Relaxed structures: BaCu2Al

The outermost plane of Cu on both faces of a (10-10) film of BaCu2Al was replaced by Co, Ag or Au. The film has 16 atoms in its cell. They relaxed, at the in-plane lattice that an earlier step gave it.

A (10-10) film of BaCu2Al, about 7 Å thick (on the ordered crystal's own axes), relaxed in PBEsol (VASP):
16
Lattice="4.2793 0 0 0 11.2138 0 0 0 19.1757" pbc="T T F"
Ba 0 2.803 6.5
Cu 0 5.826 6.698
Cu 0 10.994 6.698
Al 2.14 0.288 7.731
Al 2.14 5.319 7.731
Ba 0 8.41 8.663
Cu 0 0.384 9.067
Cu 0 5.223 9.067
Cu 2.14 5.991 10.109
Cu 2.14 10.83 10.109
Ba 2.14 2.803 10.513
Al 0 5.894 11.445
Al 0 10.926 11.445
Cu 2.14 0.219 12.478
Cu 2.14 5.388 12.478
Ba 2.14 8.41 12.676

A (10-10) film of BaCu2Al, about 7 Å thick (on the ordered crystal's own axes), relaxed in LDA (our DFT code):
16
Lattice="4.2793 0 0 0 11.2138 0 0 0 19.1757" pbc="T T F"
Ba 0 2.803 6.615
Cu 0 5.788 6.767
Cu 0 11.033 6.767
Al 2.14 0.271 7.762
Al 2.14 5.336 7.762
Ba 0 8.41 8.621
Cu 0 0.363 9.083
Cu 0 5.244 9.083
Cu 2.14 5.97 10.093
Cu 2.14 10.851 10.093
Ba 2.14 2.803 10.555
Al 0 5.878 11.414
Al 0 10.942 11.414
Cu 2.14 0.181 12.409
Cu 2.14 5.426 12.409
Ba 2.14 8.41 12.561

A (10-10) film of BaCu2Al, about 7 Å thick (on the ordered crystal's own axes), relaxed in r2SCAN (our DFT code):
16
Lattice="4.2793 0 0 0 11.2138 0 0 0 19.1757" pbc="T T F"
Ba 0 2.803 6.332
Cu 0 5.815 6.69
Cu 0 11.006 6.69
Al 2.14 0.296 7.723
Al 2.14 5.311 7.723
Ba 0 8.41 8.666
Cu 0 0.367 9.064
Cu 0 5.24 9.064
Cu 2.14 5.974 10.112
Cu 2.14 10.846 10.112
Ba 2.14 2.803 10.51
Al 0 5.903 11.453
Al 0 10.918 11.453
Cu 2.14 0.208 12.486
Cu 2.14 5.399 12.486
Ba 2.14 8.41 12.844

A (10-10) film of BaCu2Al, about 7 Å thick (on the ordered crystal's own axes), with Co for the outermost Cu, relaxed in PBEsol (VASP):
16
Lattice="4.2793 0 0 0 11.2138 0 0 0 19.1554" pbc="T T F"
Ba 0 2.803 6.404
Co 0 0.249 6.752
Co 0 5.358 6.752
Al 2.14 0.149 7.691
Al 2.14 5.458 7.691
Ba 0 8.41 8.24
Cu 0 0.418 9.062
Cu 0 5.189 9.062
Cu 2.14 6.025 10.093
Cu 2.14 10.796 10.093
Ba 2.14 2.803 10.915
Al 0 5.756 11.464
Al 0 11.065 11.464
Co 2.14 5.856 12.404
Co 2.14 10.964 12.404
Ba 2.14 8.41 12.752

A (10-10) film of BaCu2Al, about 7 Å thick (on the ordered crystal's own axes), with Co for the outermost Cu, relaxed in LDA (our DFT code):
16
Lattice="4.2793 0 0 0 11.2138 0 0 0 19.1554" pbc="T T F"
Ba 0 2.803 6.443
Co 0 0.348 6.82
Co 0 5.259 6.82
Al 2.14 0.157 7.703
Al 2.14 5.45 7.703
Ba 0 8.41 8.317
Cu 0 0.404 9.094
Cu 0 5.203 9.094
Cu 2.14 6.011 10.062
Cu 2.14 10.81 10.062
Ba 2.14 2.803 10.839
Al 0 5.764 11.452
Al 0 11.057 11.452
Co 2.14 5.955 12.335
Co 2.14 10.866 12.335
Ba 2.14 8.41 12.712

A (10-10) film of BaCu2Al, about 7 Å thick (on the ordered crystal's own axes), with Co for the outermost Cu, relaxed in r2SCAN (our DFT code):
16
Lattice="4.2793 0 0 0 11.2138 0 0 0 19.1554" pbc="T T F"
Ba 0 2.803 6.284
Co 0 0.311 6.742
Co 0 5.295 6.742
Al 2.14 0.165 7.686
Al 2.14 5.441 7.686
Ba 0 8.41 8.293
Cu 0 0.42 9.064
Cu 0 5.187 9.064
Cu 2.14 6.027 10.091
Cu 2.14 10.794 10.091
Ba 2.14 2.803 10.863
Al 0 5.772 11.47
Al 0 11.048 11.47
Co 2.14 5.918 12.413
Co 2.14 10.902 12.413
Ba 2.14 8.41 12.872

A (10-10) film of BaCu2Al, about 7 Å thick (on the ordered crystal's own axes), with Ag for the outermost Cu, relaxed in PBEsol (VASP):
16
Lattice="4.2793 0 0 0 11.2138 0 0 0 19.1554" pbc="T T F"
Ba 0 2.803 6.469
Ag 0 6.032 6.461
Ag 0 10.788 6.461
Al 2.14 0.301 7.727
Al 2.14 5.306 7.727
Ba 0 8.41 8.801
Cu 0 0.38 9.037
Cu 0 5.227 9.037
Cu 2.14 5.987 10.119
Cu 2.14 10.834 10.119
Ba 2.14 2.803 10.354
Al 0 5.908 11.429
Al 0 10.913 11.429
Ag 2.14 0.425 12.694
Ag 2.14 5.182 12.694
Ba 2.14 8.41 12.686

A (10-10) film of BaCu2Al, about 7 Å thick (on the ordered crystal's own axes), with Ag for the outermost Cu, relaxed in LDA (our DFT code):
16
Lattice="4.2793 0 0 0 11.2138 0 0 0 19.1554" pbc="T T F"
Ag 0 5.984 6.539
Ag 0 10.836 6.539
Ba 0 2.803 6.576
Al 2.14 0.294 7.769
Al 2.14 5.313 7.769
Ba 0 8.41 8.758
Cu 0 0.366 9.052
Cu 0 5.241 9.052
Cu 2.14 5.973 10.104
Cu 2.14 10.847 10.104
Ba 2.14 2.803 10.398
Al 0 5.9 11.386
Al 0 10.92 11.386
Ag 2.14 0.377 12.617
Ag 2.14 5.23 12.617
Ba 2.14 8.41 12.58

A (10-10) film of BaCu2Al, about 7 Å thick (on the ordered crystal's own axes), with Ag for the outermost Cu, relaxed in r2SCAN (our DFT code):
16
Lattice="4.2793 0 0 0 11.2138 0 0 0 19.1554" pbc="T T F"
Ba 0 2.803 6.344
Ag 0 6.056 6.426
Ag 0 10.765 6.426
Al 2.14 0.297 7.718
Al 2.14 5.31 7.718
Ba 0 8.41 8.812
Cu 0 0.361 9.029
Cu 0 5.246 9.029
Cu 2.14 5.968 10.126
Cu 2.14 10.853 10.126
Ba 2.14 2.803 10.343
Al 0 5.904 11.438
Al 0 10.917 11.438
Ag 2.14 0.449 12.73
Ag 2.14 5.158 12.73
Ba 2.14 8.41 12.811

A (10-10) film of BaCu2Al, about 7 Å thick (on the ordered crystal's own axes), with Au for the outermost Cu, relaxed in PBEsol (VASP):
16
Lattice="4.2793 0 0 0 11.2138 0 0 0 19.1554" pbc="T T F"
Ba 0 2.803 6.394
Au 0 5.935 6.538
Au 0 10.886 6.538
Al 2.14 0.296 7.702
Al 2.14 5.311 7.702
Ba 0 8.41 8.704
Cu 0 0.434 9.103
Cu 0 5.173 9.103
Cu 2.14 6.041 10.052
Cu 2.14 10.78 10.052
Ba 2.14 2.803 10.452
Al 0 5.903 11.454
Al 0 10.918 11.454
Au 2.14 0.328 12.617
Au 2.14 5.279 12.617
Ba 2.14 8.41 12.762

A (10-10) film of BaCu2Al, about 7 Å thick (on the ordered crystal's own axes), with Au for the outermost Cu, relaxed in LDA (our DFT code):
16
Lattice="4.2793 0 0 0 11.2138 0 0 0 19.1554" pbc="T T F"
Ba 0 2.803 6.492
Au 0 5.905 6.602
Au 0 10.916 6.602
Al 2.14 0.28 7.737
Al 2.14 5.327 7.737
Ba 0 8.41 8.672
Cu 0 0.414 9.116
Cu 0 5.193 9.116
Cu 2.14 6.021 10.039
Cu 2.14 10.8 10.039
Ba 2.14 2.803 10.484
Al 0 5.887 11.418
Al 0 10.934 11.418
Au 2.14 0.298 12.553
Au 2.14 5.309 12.553
Ba 2.14 8.41 12.663

A (10-10) film of BaCu2Al, about 7 Å thick (on the ordered crystal's own axes), with Au for the outermost Cu, relaxed in r2SCAN (our DFT code):
16
Lattice="4.2793 0 0 0 11.2138 0 0 0 19.1554" pbc="T T F"
Ba 0 2.803 6.256
Au 0 5.945 6.514
Au 0 10.876 6.514
Al 2.14 0.289 7.682
Al 2.14 5.318 7.682
Ba 0 8.41 8.715
Cu 0 0.408 9.102
Cu 0 5.199 9.102
Cu 2.14 6.015 10.053
Cu 2.14 10.806 10.053
Ba 2.14 2.803 10.44
Al 0 5.896 11.473
Al 0 10.925 11.473
Au 2.14 0.338 12.641
Au 2.14 5.269 12.641
Ba 2.14 8.41 12.9
